Relaxed structures: TiNiSi

The amount of Co in TiNiSi was varied, by putting it in place of one Ni atom in cells of 24 and 12 atoms. In each cell the atoms and the lattice relaxed.

Co substituting for Ni in TiNiSi (F-43m), 12.5% Co, relaxed in PBEsol (VASP):
{"group": "F-43m", "cell": {"a": 11.035}, "sites": [["Co", "4d", 0.25, 0.25, 0.75], ["Ni", "4c", 0.25, 0.25, 0.25], ["Ni", "24f", 0, 0, 0.2495], ["Si", "16e", 0.1248, 0.1248, 0.3752], ["Si", "16e", 0.1256, 0.1256, 0.8744], ["Ti", "16e", 0.1249, 0.1249, 0.1249], ["Ti", "16e", 0.1264, 0.1264, 0.6264]]}

Co substituting for Ni in TiNiSi (F-43m), 25% Co, relaxed in PBEsol (VASP):
{"group": "P-43m", "cell": {"a": 5.518}, "sites": [["Co", "1a", 0, 0, 0], ["Ni", "3c", 0, 0.5, 0.5], ["Si", "4e", 0.2482, 0.2482, 0.7518], ["Ti", "4e", 0.2476, 0.2476, 0.2476]]}
